Tetragonal AgPd5Al4 from first principles

This crystal was built from MgPd5Al4 (P4/mmm) by replacing Mg by Ag.

The geometry is from r2SCAN (500 eV cutoff) under symmetry constraints. Single-point runs followed with the hybrid HSE06. Values from PBEsol follow a separate relaxation.

Computing times, on virtual CPUs of a shared AMD EPYC server
Method | k-points | One run
r2SCAN | 11×11×2 | 55 s on 1 CPU
PBEsol | 11×11×2 | 56 s on 1 CPU
r2SCAN+rVV10 | 11×11×2 | 28 s on 1 CPU
HSE06 | 10×10×2 | 36 s on 6 CPUs
HISS | 10×10×2 | 38 s on 6 CPUs
One run is the wall time to compute the 10-atom cell from scratch, at fixed geometry with those k-points, plus any analysis of its bands, orbitals and charges, which differs between methods.

The resistivity is only the part that phonons cause in a perfect, ordered crystal, by the Boltzmann equation with harmonic phonons and no thermal expansion. In tests, half of 74 compounds measured 1.1 to 2 times r2SCAN's value, or 1.2 to 2.1 times PBEsol's, in part from their defects. A quarter measured more, carbides often several times as much, and a few about a third less than was computed. The mean over directions is the inverse of the mean conductivity, and is near a polycrystal's value. HSE06 tends to make a metal's bands too wide and its moments too large, so a GGA is often nearer to measurement. The density of states is a broadened average over interpolated bands, and can be 20% or more from the value at the Fermi level itself.

The crystal is tetragonal (P4/mmm). Its primitive cell in extended XYZ format, in Å:
10
Lattice="3.0135 0 0 0 3.0135 0 0 0 16.0392" pbc="T T T"
Ag 0 0 0
Al 0 0 3.324
Al 0 0 12.715
Al 0 0 6.46
Al 0 0 9.58
Pd 1.507 1.507 8.02
Pd 1.507 1.507 1.912
Pd 1.507 1.507 14.127
Pd 1.507 1.507 4.926
Pd 1.507 1.507 11.114

At 0 K, r2SCAN finds no imaginary vibration in a supercell of 320 atoms.

Property | r2SCAN | HSE06 | PBEsol
Formation energy (eV/atom) | −0.790 | n/a | −0.783
Volume per atom (Å³) | 14.57 | n/a | 14.36
Resistivity from phonons at 300 K (mean over directions), in μΩ cm | 7.68 | n/a | 7.86
Bulk modulus (GPa) | n/a | n/a | 164
Density of states at E_F (states/eV per atom) | 0.31 | 0.24 | 0.32
Shear modulus (GPa) | n/a | n/a | 52

It has no band gap in r2SCAN. It has none in HSE06 or HISS either. The force field EAM has no result, as it relaxes the crystal to another structure.